Relaxed structures: Pb7SSe5Te

A uniaxial stress strained Pb7SSe5Te along [0001]. Positive strain is tensile. The atoms and the rest of the lattice relaxed, so that the only stress is the imposed one.

Pb7SSe5Te (R3m), relaxed in r2SCAN (VASP):
{"group": "R3m", "cell": {"a": 4.384, "c": 75.13}, "sites": [["Pb", "3a", 0, 0, 0.0021], ["Pb", "3a", 0, 0, 0.1406], ["Pb", "3a", 0, 0, 0.2883], ["Pb", "3a", 0, 0, 0.4301], ["Pb", "3a", 0, 0, 0.5684], ["Pb", "3a", 0, 0, 0.7161], ["Pb", "3a", 0, 0, 0.8545], ["S", "3a", 0, 0, 0.7853], ["Se", "3a", 0, 0, 0.073], ["Se", "3a", 0, 0, 0.2116], ["Se", "3a", 0, 0, 0.359], ["Se", "3a", 0, 0, 0.4976], ["Se", "3a", 0, 0, 0.6451], ["Te", "3a", 0, 0, 0.9283]]}

Pb7SSe5Te (R3m), relaxed in PBEsol (VASP):
{"group": "R3m", "cell": {"a": 4.329, "c": 74.189}, "sites": [["Pb", "3a", 0, 0, 0.0022], ["Pb", "3a", 0, 0, 0.1405], ["Pb", "3a", 0, 0, 0.2883], ["Pb", "3a", 0, 0, 0.4301], ["Pb", "3a", 0, 0, 0.5683], ["Pb", "3a", 0, 0, 0.7161], ["Pb", "3a", 0, 0, 0.8545], ["S", "3a", 0, 0, 0.7853], ["Se", "3a", 0, 0, 0.0731], ["Se", "3a", 0, 0, 0.2115], ["Se", "3a", 0, 0, 0.359], ["Se", "3a", 0, 0, 0.4976], ["Se", "3a", 0, 0, 0.6451], ["Te", "3a", 0, 0, 0.9283]]}

Pb7SSe5Te (R3m), -1.5% uniaxial strain along [0001], relaxed in r2SCAN (VASP):
{"group": "R3m", "cell": {"a": 4.407, "c": 74.015}, "sites": [["Pb", "3a", 0, 0, 0.1455], ["Pb", "3a", 0, 0, 0.2839], ["Pb", "3a", 0, 0, 0.4317], ["Pb", "3a", 0, 0, 0.5699], ["Pb", "3a", 0, 0, 0.7117], ["Pb", "3a", 0, 0, 0.8595], ["Pb", "3a", 0, 0, 0.9978], ["S", "3a", 0, 0, 0.2147], ["Se", "3a", 0, 0, 0.3549], ["Se", "3a", 0, 0, 0.5024], ["Se", "3a", 0, 0, 0.641], ["Se", "3a", 0, 0, 0.7885], ["Se", "3a", 0, 0, 0.927], ["Te", "3a", 0, 0, 0.0717]]}

Pb7SSe5Te (R3m), -1.5% uniaxial strain along [0001], relaxed in PBEsol (VASP):
{"group": "R3m", "cell": {"a": 4.352, "c": 73.077}, "sites": [["Pb", "3a", 0, 0, 0.0022], ["Pb", "3a", 0, 0, 0.1404], ["Pb", "3a", 0, 0, 0.2884], ["Pb", "3a", 0, 0, 0.4302], ["Pb", "3a", 0, 0, 0.5682], ["Pb", "3a", 0, 0, 0.7162], ["Pb", "3a", 0, 0, 0.8544], ["S", "3a", 0, 0, 0.7853], ["Se", "3a", 0, 0, 0.0731], ["Se", "3a", 0, 0, 0.2115], ["Se", "3a", 0, 0, 0.3591], ["Se", "3a", 0, 0, 0.4976], ["Se", "3a", 0, 0, 0.6451], ["Te", "3a", 0, 0, 0.9283]]}

Pb7SSe5Te (R3m), +1.5% uniaxial strain along [0001], relaxed in r2SCAN (VASP):
{"group": "R3m", "cell": {"a": 4.362, "c": 76.269}, "sites": [["Pb", "3a", 0, 0, 0.0021], ["Pb", "3a", 0, 0, 0.1406], ["Pb", "3a", 0, 0, 0.2883], ["Pb", "3a", 0, 0, 0.43], ["Pb", "3a", 0, 0, 0.5684], ["Pb", "3a", 0, 0, 0.716], ["Pb", "3a", 0, 0, 0.8546], ["S", "3a", 0, 0, 0.7853], ["Se", "3a", 0, 0, 0.073], ["Se", "3a", 0, 0, 0.2116], ["Se", "3a", 0, 0, 0.359], ["Se", "3a", 0, 0, 0.4977], ["Se", "3a", 0, 0, 0.6451], ["Te", "3a", 0, 0, 0.9283]]}

Pb7SSe5Te (R3m), +1.5% uniaxial strain along [0001], relaxed in PBEsol (VASP):
{"group": "R3m", "cell": {"a": 4.307, "c": 75.303}, "sites": [["Pb", "3a", 0, 0, 0.0021], ["Pb", "3a", 0, 0, 0.1405], ["Pb", "3a", 0, 0, 0.2883], ["Pb", "3a", 0, 0, 0.4301], ["Pb", "3a", 0, 0, 0.5684], ["Pb", "3a", 0, 0, 0.7161], ["Pb", "3a", 0, 0, 0.8545], ["S", "3a", 0, 0, 0.7853], ["Se", "3a", 0, 0, 0.073], ["Se", "3a", 0, 0, 0.2116], ["Se", "3a", 0, 0, 0.359], ["Se", "3a", 0, 0, 0.4976], ["Se", "3a", 0, 0, 0.6451], ["Te", "3a", 0, 0, 0.9283]]}

Pb7SSe5Te (R3m), +3% uniaxial strain along [0001], relaxed in r2SCAN (VASP):
{"group": "R3m", "cell": {"a": 4.341, "c": 77.396}, "sites": [["Pb", "3a", 0, 0, 0.0021], ["Pb", "3a", 0, 0, 0.1407], ["Pb", "3a", 0, 0, 0.2882], ["Pb", "3a", 0, 0, 0.43], ["Pb", "3a", 0, 0, 0.5685], ["Pb", "3a", 0, 0, 0.716], ["Pb", "3a", 0, 0, 0.8546], ["S", "3a", 0, 0, 0.7853], ["Se", "3a", 0, 0, 0.0729], ["Se", "3a", 0, 0, 0.2116], ["Se", "3a", 0, 0, 0.3589], ["Se", "3a", 0, 0, 0.4977], ["Se", "3a", 0, 0, 0.645], ["Te", "3a", 0, 0, 0.9283]]}

Pb7SSe5Te (R3m), +3% uniaxial strain along [0001], relaxed in PBEsol (VASP):
{"group": "R3m", "cell": {"a": 4.285, "c": 76.416}, "sites": [["Pb", "3a", 0, 0, 0.0021], ["Pb", "3a", 0, 0, 0.1406], ["Pb", "3a", 0, 0, 0.2883], ["Pb", "3a", 0, 0, 0.4301], ["Pb", "3a", 0, 0, 0.5684], ["Pb", "3a", 0, 0, 0.7161], ["Pb", "3a", 0, 0, 0.8546], ["S", "3a", 0, 0, 0.7853], ["Se", "3a", 0, 0, 0.073], ["Se", "3a", 0, 0, 0.2116], ["Se", "3a", 0, 0, 0.359], ["Se", "3a", 0, 0, 0.4977], ["Se", "3a", 0, 0, 0.645], ["Te", "3a", 0, 0, 0.9283]]}

Pb7SSe5Te (R3m), +3% uniaxial strain along [0001], other dimensions held, relaxed in r2SCAN (VASP):
{"group": "R3m", "cell": {"a": 4.384, "c": 77.396}, "sites": [["Pb", "3a", 0, 0, 0.0021], ["Pb", "3a", 0, 0, 0.1407], ["Pb", "3a", 0, 0, 0.2883], ["Pb", "3a", 0, 0, 0.4301], ["Pb", "3a", 0, 0, 0.5685], ["Pb", "3a", 0, 0, 0.7161], ["Pb", "3a", 0, 0, 0.8547], ["S", "3a", 0, 0, 0.7852], ["Se", "3a", 0, 0, 0.0729], ["Se", "3a", 0, 0, 0.2116], ["Se", "3a", 0, 0, 0.3589], ["Se", "3a", 0, 0, 0.4976], ["Se", "3a", 0, 0, 0.645], ["Te", "3a", 0, 0, 0.9283]]}

Pb7SSe5Te (R3m), +3% uniaxial strain along [0001], other dimensions held, relaxed in PBEsol (VASP):
{"group": "R3m", "cell": {"a": 4.329, "c": 76.416}, "sites": [["Pb", "3a", 0, 0, 0.1455], ["Pb", "3a", 0, 0, 0.2839], ["Pb", "3a", 0, 0, 0.4316], ["Pb", "3a", 0, 0, 0.5699], ["Pb", "3a", 0, 0, 0.7117], ["Pb", "3a", 0, 0, 0.8594], ["Pb", "3a", 0, 0, 0.9979], ["S", "3a", 0, 0, 0.2147], ["Se", "3a", 0, 0, 0.3549], ["Se", "3a", 0, 0, 0.5024], ["Se", "3a", 0, 0, 0.641], ["Se", "3a", 0, 0, 0.7884], ["Se", "3a", 0, 0, 0.927], ["Te", "3a", 0, 0, 0.0717]]}
